Relaxed structures: TaAs2

Films of TaAs2 with (001) faces were cut to different thicknesses. Each has the bulk's composition, and bare surfaces. The in-plane lattice was held at the bulk's, and all atoms relaxed.

The (001) surface of TaAs2 (C2/m), 6.7 Å film, relaxed in PBEsol (GPAW):
6
Lattice="3.3735 0 0 -1.6868 4.6723 0 0 0 18.2686" pbc="T T F"
As 1.687 1.245 6.565
Ta 1.687 4.03 7.112
As 0 3.133 8.936
As 0 0.707 9.333
Ta 0 4.483 11.156
As 1.687 2.595 11.703

The (001) surface of TaAs2 (C2/m), 20.2 Å film, relaxed in PBEsol (GPAW):
18
Lattice="3.3735 0 0 -1.6868 4.6723 0 0 0 31.7361" pbc="T T F"
As 1.687 1.262 6.554
Ta 1.687 4.059 7.118
As 0 3.147 8.934
As 0 0.737 9.328
Ta 0 4.564 11.191
As 1.687 2.543 11.762
As 0 0.47 13.238
Ta 0 3.123 13.814
As 1.687 2.295 15.683
As 0 4.553 16.053
Ta 1.687 3.725 17.922
As 0 1.705 18.498
As 0 4.305 19.974
Ta 1.687 2.284 20.545
As 0 1.438 22.408
As 1.687 3.701 22.802
Ta 0 2.789 24.619
As 1.687 0.914 25.182
